Ge3Bi2SeTe5 (R3m)

This crystal was modelled from Ge3Sb2SeTe5 (R3m; itself made from Ge3Sb2Te6 by substitution) by replacing Sb by Bi.

We optimised the atoms and lattice with plane-wave r2SCAN+rVV10 in our DFT code, keeping the symmetry. We then ran the hybrid HSE06 (our DFT code) and the hybrid HSE03 (our DFT code) on the result. For comparison we relaxed it with rVV10 (our DFT code).

Computing times, on virtual CPUs of a shared AMD EPYC server
Method | k-points | One run
r2SCAN+rVV10 (our DFT code) | 8×8×8 | 3.2 min on 2 CPUs
rVV10 (our DFT code) | 8×8×8 | 2.4 min on 2 CPUs
r2SCAN+rVV10 (VASP) | 8×8×8 | not given
HSE06 (our DFT code) | 8×8×8 | 2.1 min on 16 CPUs
HSE03 (our DFT code) | 8×8×8 | 2.1 min on 16 CPUs
One run is the wall time to compute the 11-atom cell from scratch, at fixed geometry with those k-points, plus any analysis of its bands, orbitals and charges, which differs between methods.

HSE06 tends to make a metal's bands too wide and its moments too large, so a GGA is often nearer to measurement. HSE03 tends to make a metal's bands too wide and its moments too large, so a GGA is often nearer to measurement. HSE03 is the screened hybrid HSE with about the range that was first printed for it, which is shorter than HSE06's. The density of states is a broadened average over interpolated bands, and can be 20% or more from the value at the Fermi level itself.

Trigonal, R3m (No. 160, hexagonal axes), with a = 4.193 Å, c = 64.070 Å
Ge 3a (0, 0, 0.4555), 3a (0, 0, 0.7320), 3a (0, 0, 0.6478)
Se 3a (0, 0, 0.9989)
Bi 3a (0, 0, 0.9184), 3a (0, 0, 0.1848)
Te 3a (0, 0, 0.5515), 3a (0, 0, 0.2804), 3a (0, 0, 0.1001), 3a (0, 0, 0.8227), 3a (0, 0, 0.3769)

Property | Method and value
Formation energy (eV/atom) | r2SCAN+rVV10 gives −0.119, rVV10 gives −0.146
Volume per atom (Å³) | r2SCAN+rVV10 gives 29.56, rVV10 gives 31.44
Bulk modulus (GPa) | rVV10 gives 32
Density of states within 0.4 eV of E_F (states/eV per atom) | r2SCAN+rVV10 gives 0.26, HSE06 gives 0.20, rVV10 gives 0.27, HSE03 gives 0.21
Shear modulus (GPa) | rVV10 gives 18
Highest phonon at Γ (cm⁻¹) | r2SCAN+rVV10 gives 195, rVV10 gives 180

It has no band gap in r2SCAN+rVV10. It has none in HSE06 or HSE03 either.

At 0 K, r2SCAN+rVV10 finds no imaginary vibration at the zone centre.